Computed properties of Cs2AcLaTeS3 (Pm)

Cs2AcLaTeS3 was modelled from Cs2AcLaS4 (P2/m) by replacing 25% of the S by Se in an ordered pattern, then replacing Se by Te.

Our DFT code relaxed the cell in r2SCAN, with our DFT code's soft PAW datasets, plane waves to 590 eV, Gaussian smearing of 0.02 eV. That geometry also served for the hybrid HSE06 (our DFT code). A copy was also relaxed with PBEsol (our DFT code).

Computing times, on virtual CPUs of a shared AMD EPYC server
Method | k-points | One run
r2SCAN (our DFT code) | 4×6×3 | 1.8 min on 1 CPU
PBEsol (our DFT code) | 4×6×3 | 80 s on 1 CPU
mBJ (VASP) | 4×6×3 | not given
SCAN+rVV10 (VASP) | 4×6×3 | not given
PBEsol0 (VASP) | 2×3×2 | not given
HSE06 (our DFT code) | 2×3×2 | 1.8 min on 1 CPU
One run is the wall time to compute the 8-atom cell from scratch, at fixed geometry with those k-points, plus any analysis of its bands, orbitals and charges, which differs between methods.

Spin-orbit coupling is left out of the properties listed below, though the crystal holds Ac and Te. The formation energy's elemental references include the S8 molecule.

The crystal is monoclinic (Pm). Its primitive cell in fractional coordinates:
a, b, c = 7.806, 4.516, 8.776 Å; α, β, γ = 90°, 107.8°, 90°
Te 0.2359 0 0.7169
S 0.7803 0 0.3129
S 0.2586 0.5 0.3093
S 0.732 0.5 0.6691
Cs 0.9784 0 0.0004
Cs 0.5235 0.5 0.0175
La 0.9884 0.5 0.4866
Ac 0.5029 0 0.4874

La has 4 S at 2.92 to 2.98 and 2 Te at 3.24 Å; Ac has 5 S at 3.01 to 3.06 and 1 Te at 3.31 Å.

Property | Method and value
Band gap (eV) | r2SCAN gives 2.30, HSE06 gives 2.71, PBEsol gives 1.82
Formation energy (eV/atom) | r2SCAN gives −2.072, PBEsol gives −1.780
Volume per atom (Å³) | r2SCAN gives 36.82, PBEsol gives 35.18
Mean static permittivity | r2SCAN gives 12.7, PBEsol gives 13.9
Bulk modulus (GPa) | PBEsol gives 33
Harmonic-mean hole mass (m_e) | r2SCAN gives 0.71, PBEsol gives 0.61

In r2SCAN the valence edge is mainly Te p; the conduction edge is mainly La d and Ac d.

At 0 K, r2SCAN finds no imaginary vibration at the zone centre.